Er3Ni4Sn4 (I-43m)

The starting structure is that of Eu3Ir4Ge4 (I-43m), with Eu replaced by Er, Ir replaced by Ni, and Ge replaced by Sn.

Method
VASP relaxed the atoms and the lattice in PBE, with PBE PAW potentials (Ni_pv, Sn_d, Er_3), a 520 eV cutoff, Gaussian smearing of 0.1 eV and 5×5×5 k-points along the computed cell's own vectors. The spins are collinear and spin–orbit coupling is left out, so no moment has an orbital part. An atom's moment is the part within a sphere round it, so the atoms' moments needn't add up to the cell's.

Computing times, on virtual CPUs of a shared server
Method | k-points | Work | Runs | Total CPU time
PBE (VASP) | 5×5×5 | 1 cell of 11 atoms, relaxed | 5 | 4.9 h
A total includes any relaxation, mostly from another method's geometry, and further runs for band edges, spin states, other properties or references, whose cells and meshes can differ.

A machine-learned potential finds that the relaxed structure, once disturbed, distorts and gains about 20 meV per atom or more. The 4f electrons of Er are frozen in the core, as in Er³⁺, so no computed moment includes theirs. By Hund's rules the free ion has 9 μB, from spin and orbit together, and a crystal's field can lower that. The PBE formation energy is against the pure elements, each relaxed by the same method, and has no fitted corrections. In a test on known compounds, such values lay typically 0.05 eV per atom from measured enthalpies, and over 0.18 in one case of ten. It doesn't show whether the crystal is stable against other compounds.

Structure
The crystal is cubic, I-43m (No. 217), with a = 7.655 Å. These and the sites are of the conventional cell, and the computed one has 11 atoms.

Element | Site | Position | Spin moment in PBE, without the 4f electrons of Er (μB)
Ni | 8c | 0.1206, 0.1206, 0.1206 | 0.00
Sn | 8c | 0.3019, 0.3019, 0.3019 | 0.00
Er | 6b | 0, 0, 1/2 | 0.00

Results
Net spin moment of the 11-atom cell, without the 4f electrons of Er: PBE gives 0.00 μB
Formation energy: PBE gives −0.425 eV/atom
Volume: PBE gives 20.39 Å³ per atom

In PBE the state given has no atom with a moment of 0.1 μB or more, and no gap or one of under 0.1 eV. Its spins started with sizes of 1.5 μB on Ni. The crystal was first relaxed from a start with parallel spins, and two other patterns of signs were then tried at that geometry. Both ended with much the same moments as the first. An order that wasn't tried may lie lower. The relaxation kept the symmetry of the atoms and their starting spins. Any distortions of under 0.02 Å were then averaged out.